Relaxed structures: Ba2BiSbO6

In Ba2BiSbO6, every Sb atom was replaced by P or As. Each began in the structure of Ba2BiSbO6, and the atoms and the lattice relaxed within its symmetry.

Ba2BiSbO6 (R-3), relaxed in PBEsol (VASP):
{"group": "R-3", "cell": {"a": 6.071, "c": 14.624}, "sites": [["Ba", "6c", 0, 0, 0.2484], ["Bi", "3b", 0, 0, 0.5], ["O", "18f", 0.027, 0.5686, 0.7456], ["Sb", "3a", 0, 0, 0]]}

Ba2BiSbO6 (R-3), relaxed in LDA (SIESTA):
{"group": "R-3", "cell": {"a": 6.065, "c": 14.506}, "sites": [["Ba", "6c", 0, 0, 0.2482], ["Bi", "3b", 0, 0, 0.5], ["O", "18f", 0.0268, 0.5726, 0.7465], ["Sb", "3a", 0, 0, 0]]}

Ba2BiPO6 (Fm-3m), relaxed in r2SCAN (VASP):
{"group": "Fm-3m", "cell": {"a": 8.155}, "sites": [["Ba", "8c", 0.25, 0.25, 0.25], ["Bi", "4b", 0, 0, 0.5], ["O", "24e", 0, 0, 0.2143], ["P", "4a", 0, 0, 0]]}

Ba2BiPO6 (started in Fm-3m), relaxed in rMS-RPBEl (VASP):
{"group": "R-3m", "cell": {"a": 5.814, "c": 14.243}, "sites": [["Ba", "6c", 0, 0, 0.25], ["Bi", "3b", 0, 0, 0.5], ["O", "18h", 0.0472, 0.5236, 0.7382], ["P", "3a", 0, 0, 0]]}

Ba2BiPO6 (Fm-3m), relaxed in HSE06 (VASP):
{"group": "Fm-3m", "cell": {"a": 8.127}, "sites": [["Ba", "8c", 0.25, 0.25, 0.25], ["Bi", "4b", 0, 0, 0.5], ["O", "24e", 0, 0, 0.2142], ["P", "4a", 0, 0, 0]]}

Ba2BiAsO6 (Fm-3m), relaxed in r2SCAN (VASP):
{"group": "Fm-3m", "cell": {"a": 8.338}, "sites": [["As", "4a", 0, 0, 0], ["Ba", "8c", 0.25, 0.25, 0.25], ["Bi", "4b", 0, 0, 0.5], ["O", "24e", 0, 0, 0.2236]]}

Ba2BiAsO6 (Fm-3m), relaxed in rMS-RPBEl (VASP):
{"group": "Fm-3m", "cell": {"a": 8.426}, "sites": [["As", "4a", 0, 0, 0], ["Ba", "8c", 0.25, 0.25, 0.25], ["Bi", "4b", 0, 0, 0.5], ["O", "24e", 0, 0, 0.2248]]}

Ba2BiAsO6 (Fm-3m), relaxed in HSE06 (VASP):
{"group": "Fm-3m", "cell": {"a": 8.317}, "sites": [["As", "4a", 0, 0, 0], ["Ba", "8c", 0.25, 0.25, 0.25], ["Bi", "4b", 0, 0, 0.5], ["O", "24e", 0, 0, 0.2234]]}

Ba2BiAsO6 (Fm-3m), relaxed in LDA (SIESTA):
{"group": "Fm-3m", "cell": {"a": 8.286}, "sites": [["As", "4a", 0, 0, 0], ["Ba", "8c", 0.25, 0.25, 0.25], ["Bi", "4b", 0, 0, 0.5], ["O", "24e", 0, 0, 0.226]]}

Ba2BiAsO6 (R-3), held on the lattice of Ba2BiSbO6, relaxed in PBEsol (VASP) (doubtful):
{"group": "R-3", "cell": {"a": 6.071, "c": 14.624}, "sites": [["As", "3a", 0, 0, 0], ["Ba", "6c", 0, 0, 0.2481], ["Bi", "3b", 0, 0, 0.5], ["O", "18f", 0.0373, 0.5402, 0.7423]]}

Ba2BiAsO6 (R-3), held on the lattice of Ba2BiSbO6, relaxed in rMS-RPBEl (VASP):
{"group": "R-3", "cell": {"a": 6.138, "c": 14.87}, "sites": [["As", "3a", 0, 0, 0], ["Ba", "6c", 0, 0, 0.2486], ["Bi", "3b", 0, 0, 0.5], ["O", "18f", 0.0364, 0.5325, 0.7419]]}
